Relaxed structures: Ti2PdNiSi4

In Ti2PdNiSi4, one Ti atom in 8 (7-fold site) was replaced by Zr or W. All runs used one cell of 32 atoms, in which the atoms and the lattice relaxed.

Ti2PdNiSi4 (Pm), relaxed in r2SCAN:
{"group": "Pm", "cell": {"a": 5.02, "b": 3.829, "c": 5.673, "beta": 91.67}, "sites": [["Ni", "1a", 0.3754, 0, 0.653], ["Pd", "1b", 0.8613, 0.5, 0.8503], ["Si", "1a", 0.6317, 0, 0.0282], ["Si", "1a", 0.857, 0, 0.5736], ["Si", "1b", 0.1555, 0.5, 0.4808], ["Si", "1b", 0.3496, 0.5, 0.9062], ["Ti", "1a", 0.1366, 0, 0.1725], ["Ti", "1b", 0.6331, 0.5, 0.3354]]}

Ti2PdNiSi4 (Pm), relaxed in PBEsol:
{"group": "Pm", "cell": {"a": 5.006, "b": 3.852, "c": 5.574, "beta": 91.27}, "sites": [["Ni", "1a", 0.3702, 0, 0.651], ["Pd", "1b", 0.8617, 0.5, 0.8532], ["Si", "1a", 0.6337, 0, 0.0331], ["Si", "1a", 0.8566, 0, 0.5766], ["Si", "1b", 0.1533, 0.5, 0.4745], ["Si", "1b", 0.3527, 0.5, 0.9043], ["Ti", "1a", 0.1383, 0, 0.1666], ["Ti", "1b", 0.6336, 0.5, 0.3407]]}

Zr substituting for Ti (7-fold site) in Ti2PdNiSi4 (Pm), 1 in 8, relaxed in r2SCAN:
32
Lattice="0 -7.6588 0 -4.9377 -3.8294 -5.629 5.1553 3.8294 -5.8112" pbc="T T T"
Pd 0.942 -5.785 -10.572
Pd 0.942 -1.873 -10.572
Si 0.872 -3.829 -9.036
Si 0.884 0 -8.953
Si -0.617 -5.746 -8.453
Si -0.617 -1.912 -8.453
Ti 1.995 -5.719 -7.65
Ti 1.995 -1.939 -7.65
Ti -3.038 -9.553 -7.589
Ti -3.038 -5.764 -7.589
Ti -0.559 -7.659 -6.701
Ti -0.549 -3.829 -6.722
Si -3.068 -3.829 -5.871
Si 1.967 -3.829 -5.897
Si 1.929 0 -5.888
Si -3.022 -7.659 -5.791
Si -1.657 -5.729 -5.172
Si -1.657 -1.93 -5.172
Si 3.376 -1.946 -5.198
Si 3.376 1.946 -5.198
Pd 0.779 -5.742 -4.882
Pd 0.779 -1.917 -4.882
Ni 3.231 -3.829 -3.764
Ni 3.227 0 -3.792
Ni -1.873 -7.659 -3.693
Ni -1.91 -3.829 -3.712
Si 0.804 -3.829 -3.337
Si 0.813 0 -3.292
Si -0.746 -5.77 -2.799
Si -0.746 -1.888 -2.799
Ti -0.671 -7.659 -1.006
Zr -0.659 -3.829 -0.957

Zr substituting for Ti (7-fold site) in Ti2PdNiSi4 (Pm), 1 in 8, relaxed in PBEsol:
32
Lattice="0 -7.7164 0 -4.9573 -3.8582 -5.5482 5.1098 3.8582 -5.6699" pbc="T T T"
Pd 0.87 -5.828 -10.382
Pd 0.87 -1.888 -10.382
Si 0.828 -3.858 -8.885
Si 0.849 0 -8.799
Si -0.651 -5.788 -8.256
Si -0.651 -1.928 -8.256
Ti -3.08 -9.612 -7.489
Ti -3.08 -5.82 -7.489
Ti 1.945 -5.759 -7.528
Ti 1.945 -1.958 -7.528
Ti -0.603 -3.858 -6.552
Ti -0.609 -7.716 -6.538
Si -3.112 -3.858 -5.804
Si 1.914 -3.858 -5.8
Si 1.875 0 -5.8
Si -3.06 -7.716 -5.712
Si -1.704 -5.772 -5.073
Si 3.311 -1.957 -5.061
Si -1.704 -1.945 -5.073
Si 3.311 1.957 -5.061
Pd 0.744 -5.789 -4.8
Pd 0.744 -1.927 -4.8
Ni -1.863 -3.858 -3.652
Ni 3.243 -3.858 -3.669
Ni 3.216 0 -3.681
Ni -1.829 -7.716 -3.634
Si 0.78 -3.858 -3.294
Si 0.798 0 -3.23
Si -0.745 -5.818 -2.708
Si -0.745 -1.899 -2.708
Ti -0.693 -7.716 -0.94
Zr -0.673 -3.858 -0.907

W substituting for Ti (7-fold site) in Ti2PdNiSi4 (Pm), 1 in 8, relaxed in r2SCAN:
32
Lattice="0 -7.6575 0 -4.8458 -3.8287 -5.5998 5.1118 3.8287 -5.8263" pbc="T T T"
Pd 0.943 -5.697 -10.568
Pd 0.943 -1.961 -10.568
Si 0.888 0 -9.034
Si 0.887 -3.829 -8.916
Si -0.59 -5.728 -8.462
Si -0.59 -1.929 -8.462
Ti 2.008 -5.771 -7.644
Ti 2.008 -1.887 -7.644
Ti -2.98 -9.578 -7.525
Ti -2.98 -5.737 -7.525
Ti -0.491 -7.657 -6.755
Ti -0.503 -3.829 -6.667
Si 1.998 -3.829 -5.907
Si 2.037 0 -5.915
Si -3.01 -7.657 -5.842
Si -3.005 -3.829 -5.767
Si 3.403 -1.874 -5.276
Si 3.403 1.874 -5.276
Si -1.597 -5.761 -5.148
Si -1.597 -1.897 -5.148
Pd 0.829 -5.774 -4.854
Pd 0.829 -1.883 -4.854
Ni 3.17 -3.829 -3.807
Ni -1.914 -7.657 -3.673
Ni -1.817 -3.829 -3.69
Ni 3.091 0 -3.713
Si 0.787 -3.829 -3.333
Si 0.758 0 -3.225
Si -0.72 -5.781 -2.749
Si -0.72 -1.876 -2.749
W -0.572 -3.829 -1.176
Ti -0.641 -7.657 -0.947

W substituting for Ti (7-fold site) in Ti2PdNiSi4 (Pm), 1 in 8, relaxed in PBEsol:
32
Lattice="0 -7.7855 0 -4.9133 -3.8928 -5.4884 5.0316 3.8928 -5.5794" pbc="T T T"
Pd 0.777 -5.786 -10.254
Pd 0.777 -2 -10.254
Si 0.773 0 -8.793
Si 0.832 -3.893 -8.621
Si -0.672 -5.833 -8.144
Si -0.672 -1.952 -8.144
Ti -3.071 -9.828 -7.383
Ti 1.907 -5.918 -7.431
Ti -3.071 -5.743 -7.383
Ti 1.907 -1.868 -7.431
Ti -0.612 -7.786 -6.454
Ti -0.616 -3.893 -6.422
Si -3.112 -7.786 -5.78
Si 1.898 -3.893 -5.783
Si 1.903 0 -5.692
Si -3.09 -3.893 -5.611
Si -1.714 -5.853 -4.984
Si -1.714 -1.933 -4.984
Si 3.273 -1.944 -5.048
Si 3.273 1.944 -5.048
Pd 0.747 -5.829 -4.72
Pd 0.747 -1.956 -4.72
Ni -1.886 -7.786 -3.606
Ni -1.779 -3.893 -3.581
Ni 3.147 -3.893 -3.623
Ni 3.22 0 -3.641
Si 0.784 -3.893 -3.166
Si 0.712 0 -3.229
Si -0.728 -5.86 -2.621
Si -0.728 -1.925 -2.621
W -0.658 -3.893 -1.021
Ti -0.66 -7.786 -0.892
